Relaxed structures: Ba2Cu4GeSb3

In Ba2Cu4GeSb3, one Sb atom in 9 (4-fold site) was replaced by As, Pb or Bi. All runs used one cell of 30 atoms, in which the atoms and the lattice relaxed.

Ba2Cu4GeSb3 (C222), relaxed in r2SCAN:
{"group": "C222", "cell": {"a": 6.5, "b": 6.501, "c": 10.735}, "sites": [["Ba", "4k", 0.25, 0.25, 0.7533], ["Cu", "2a", 0, 0, 0], ["Cu", "2b", 0, 0.5, 0], ["Cu", "4k", 0.25, 0.25, 0.3794], ["Ge", "2c", 0, 0.5, 0.5], ["Sb", "2d", 0, 0, 0.5], ["Sb", "4k", 0.25, 0.25, 0.128]]}

Ba2Cu4GeSb3 (C222), relaxed in PBEsol:
{"group": "C222", "cell": {"a": 6.426, "b": 6.43, "c": 10.559}, "sites": [["Ba", "4k", 0.25, 0.25, 0.7532], ["Cu", "2a", 0, 0, 0], ["Cu", "2b", 0, 0.5, 0], ["Cu", "4k", 0.25, 0.25, 0.3785], ["Ge", "2c", 0, 0.5, 0.5], ["Sb", "2d", 0, 0, 0.5], ["Sb", "4k", 0.25, 0.25, 0.1282]]}

Ba2Cu4GeSb3 (C222), relaxed in HSE06:
{"group": "C222", "cell": {"a": 6.466, "b": 6.475, "c": 10.947}, "sites": [["Ba", "4k", 0.25, 0.25, 0.7561], ["Cu", "2a", 0, 0, 0], ["Cu", "2b", 0, 0.5, 0], ["Cu", "4k", 0.25, 0.25, 0.3738], ["Ge", "2c", 0, 0.5, 0.5], ["Sb", "2d", 0, 0, 0.5], ["Sb", "4k", 0.25, 0.25, 0.1283]]}

As substituting for Sb (4-fold site) in Ba2Cu4GeSb3 (C222), 1 in 9, relaxed in r2SCAN:
{"group": "C222", "cell": {"a": 6.483, "b": 19.451, "c": 10.65}, "sites": [["As", "2d", 0, 0, 0.5], ["Ba", "4k", 0.25, 0.25, 0.2473], ["Ba", "8l", 0.2477, 0.0826, 0.7482], ["Cu", "2a", 0, 0, 0], ["Cu", "2b", 0, 0.5, 0], ["Cu", "4g", 0, 0.1651, 0], ["Cu", "4g", 0, 0.3348, 0], ["Cu", "4k", 0.25, 0.25, 0.6203], ["Cu", "8l", 0.2395, 0.08, 0.387], ["Ge", "2c", 0, 0.5, 0.5], ["Ge", "4h", 0, 0.1669, 0.5], ["Sb", "4h", 0, 0.3341, 0.5], ["Sb", "4k", 0.25, 0.25, 0.8728], ["Sb", "8l", 0.2498, 0.4172, 0.1304]]}

As substituting for Sb (4-fold site) in Ba2Cu4GeSb3 (C222), 1 in 9, relaxed in PBEsol:
{"group": "C222", "cell": {"a": 6.407, "b": 19.235, "c": 10.479}, "sites": [["As", "2d", 0, 0, 0.5], ["Ba", "4k", 0.25, 0.25, 0.2475], ["Ba", "8l", 0.2477, 0.0827, 0.748], ["Cu", "2a", 0, 0, 0], ["Cu", "2b", 0, 0.5, 0], ["Cu", "4g", 0, 0.165, 0], ["Cu", "4g", 0, 0.3349, 0], ["Cu", "4k", 0.25, 0.25, 0.621], ["Cu", "8l", 0.2396, 0.0799, 0.3855], ["Ge", "2c", 0, 0.5, 0.5], ["Ge", "4h", 0, 0.1666, 0.5], ["Sb", "4h", 0, 0.3343, 0.5], ["Sb", "4k", 0.25, 0.25, 0.8728], ["Sb", "8l", 0.2497, 0.4172, 0.131]]}

As substituting for Sb (4-fold site) in Ba2Cu4GeSb3 (C222), 1 in 9, relaxed in HSE06:
{"group": "C222", "cell": {"a": 6.456, "b": 19.38, "c": 10.841}, "sites": [["As", "2d", 0, 0, 0.5], ["Ba", "4k", 0.25, 0.25, 0.2442], ["Ba", "8l", 0.2485, 0.0828, 0.7505], ["Cu", "2a", 0, 0, 0], ["Cu", "2b", 0, 0.5, 0], ["Cu", "4g", 0, 0.165, 0], ["Cu", "4g", 0, 0.335, 0], ["Cu", "4k", 0.25, 0.25, 0.6261], ["Cu", "8l", 0.2396, 0.0801, 0.3815], ["Ge", "2c", 0, 0.5, 0.5], ["Ge", "4h", 0, 0.1672, 0.5], ["Sb", "4h", 0, 0.3336, 0.5], ["Sb", "4k", 0.25, 0.25, 0.8729], ["Sb", "8l", 0.2499, 0.4173, 0.1309]]}

Pb substituting for Sb (4-fold site) in Ba2Cu4GeSb3 (C222), 1 in 9, relaxed in r2SCAN:
{"group": "C222", "cell": {"a": 6.489, "b": 19.526, "c": 10.793}, "sites": [["Ba", "4k", 0.25, 0.25, 0.2481], ["Ba", "8l", 0.2499, 0.0836, 0.7552], ["Cu", "2a", 0, 0, 0], ["Cu", "2b", 0, 0.5, 0], ["Cu", "4g", 0, 0.1681, 0], ["Cu", "4g", 0, 0.3318, 0], ["Cu", "4k", 0.25, 0.25, 0.6185], ["Cu", "8l", 0.2419, 0.4153, 0.3753], ["Ge", "2c", 0, 0.5, 0.5], ["Ge", "4h", 0, 0.1644, 0.5], ["Pb", "2d", 0, 0, 0.5], ["Sb", "4h", 0, 0.3333, 0.5], ["Sb", "4k", 0.25, 0.25, 0.8706], ["Sb", "8l", 0.2497, 0.4162, 0.1265]]}

Pb substituting for Sb (4-fold site) in Ba2Cu4GeSb3 (C222), 1 in 9, relaxed in PBEsol:
{"group": "C222", "cell": {"a": 6.418, "b": 19.308, "c": 10.622}, "sites": [["Ba", "4k", 0.25, 0.25, 0.2472], ["Ba", "8l", 0.2499, 0.4164, 0.755], ["Cu", "2a", 0, 0, 0], ["Cu", "2b", 0, 0.5, 0], ["Cu", "4g", 0, 0.1676, 0], ["Cu", "4g", 0, 0.3324, 0], ["Cu", "4k", 0.25, 0.25, 0.6205], ["Cu", "8l", 0.2423, 0.4151, 0.3746], ["Ge", "2c", 0, 0.5, 0.5], ["Ge", "4h", 0, 0.165, 0.5], ["Pb", "2d", 0, 0, 0.5], ["Sb", "4h", 0, 0.3329, 0.5], ["Sb", "4k", 0.25, 0.25, 0.871], ["Sb", "8l", 0.2499, 0.4165, 0.1268]]}

Pb substituting for Sb (4-fold site) in Ba2Cu4GeSb3 (C222), 1 in 9, relaxed in HSE06:
{"group": "C222", "cell": {"a": 6.459, "b": 19.5, "c": 10.979}, "sites": [["Ba", "4k", 0.25, 0.25, 0.2469], ["Ba", "8l", 0.2499, 0.4163, 0.7589], ["Cu", "2a", 0, 0, 0], ["Cu", "2b", 0, 0.5, 0], ["Cu", "4g", 0, 0.1686, 0], ["Cu", "4g", 0, 0.3313, 0], ["Cu", "4k", 0.25, 0.25, 0.6225], ["Cu", "8l", 0.242, 0.4153, 0.3696], ["Ge", "2c", 0, 0.5, 0.5], ["Ge", "4h", 0, 0.1634, 0.5], ["Pb", "2d", 0, 0, 0.5], ["Sb", "4h", 0, 0.3343, 0.5], ["Sb", "4k", 0.25, 0.25, 0.8697], ["Sb", "8l", 0.2499, 0.4161, 0.1263]]}

Bi substituting for Sb (4-fold site) in Ba2Cu4GeSb3 (C222), 1 in 9, relaxed in r2SCAN:
{"group": "C222", "cell": {"a": 6.518, "b": 19.558, "c": 10.753}, "sites": [["Ba", "4k", 0.25, 0.25, 0.2458], ["Ba", "8l", 0.2498, 0.4164, 0.7551], ["Bi", "2d", 0, 0, 0.5], ["Cu", "2a", 0, 0, 0], ["Cu", "2b", 0, 0.5, 0], ["Cu", "4g", 0, 0.1672, 0], ["Cu", "4g", 0, 0.3327, 0], ["Cu", "4k", 0.25, 0.25, 0.6204], ["Cu", "8l", 0.2412, 0.4146, 0.3761], ["Ge", "2c", 0, 0.5, 0.5], ["Ge", "4h", 0, 0.1668, 0.5], ["Sb", "4h", 0, 0.3322, 0.5], ["Sb", "4k", 0.25, 0.25, 0.8716], ["Sb", "8l", 0.2498, 0.4165, 0.127]]}

Bi substituting for Sb (4-fold site) in Ba2Cu4GeSb3 (C222), 1 in 9, relaxed in PBEsol:
{"group": "C222", "cell": {"a": 6.444, "b": 19.344, "c": 10.584}, "sites": [["Ba", "4k", 0.25, 0.25, 0.2459], ["Ba", "8l", 0.2496, 0.4163, 0.7551], ["Bi", "2d", 0, 0, 0.5], ["Cu", "2a", 0, 0, 0], ["Cu", "2b", 0, 0.5, 0], ["Cu", "4g", 0, 0.1672, 0], ["Cu", "4g", 0, 0.3328, 0], ["Cu", "4k", 0.25, 0.25, 0.6216], ["Cu", "8l", 0.2417, 0.4146, 0.3753], ["Ge", "2c", 0, 0.5, 0.5], ["Ge", "4h", 0, 0.1668, 0.5], ["Sb", "4h", 0, 0.3322, 0.5], ["Sb", "4k", 0.25, 0.25, 0.8716], ["Sb", "8l", 0.25, 0.4165, 0.1271]]}

Bi substituting for Sb (4-fold site) in Ba2Cu4GeSb3 (C222), 1 in 9, relaxed in HSE06:
{"group": "C222", "cell": {"a": 6.48, "b": 19.485, "c": 10.972}, "sites": [["Ba", "4k", 0.25, 0.25, 0.2431], ["Ba", "8l", 0.2498, 0.0835, 0.7583], ["Bi", "2d", 0, 0, 0.5], ["Cu", "2a", 0, 0, 0], ["Cu", "2b", 0, 0.5, 0], ["Cu", "4g", 0, 0.1675, 0], ["Cu", "4g", 0, 0.3325, 0], ["Cu", "4k", 0.25, 0.25, 0.6262], ["Cu", "8l", 0.2416, 0.4144, 0.3704], ["Ge", "2c", 0, 0.5, 0.5], ["Ge", "4h", 0, 0.1671, 0.5], ["Sb", "4h", 0, 0.3323, 0.5], ["Sb", "4k", 0.25, 0.25, 0.871], ["Sb", "8l", 0.2499, 0.4164, 0.127]]}
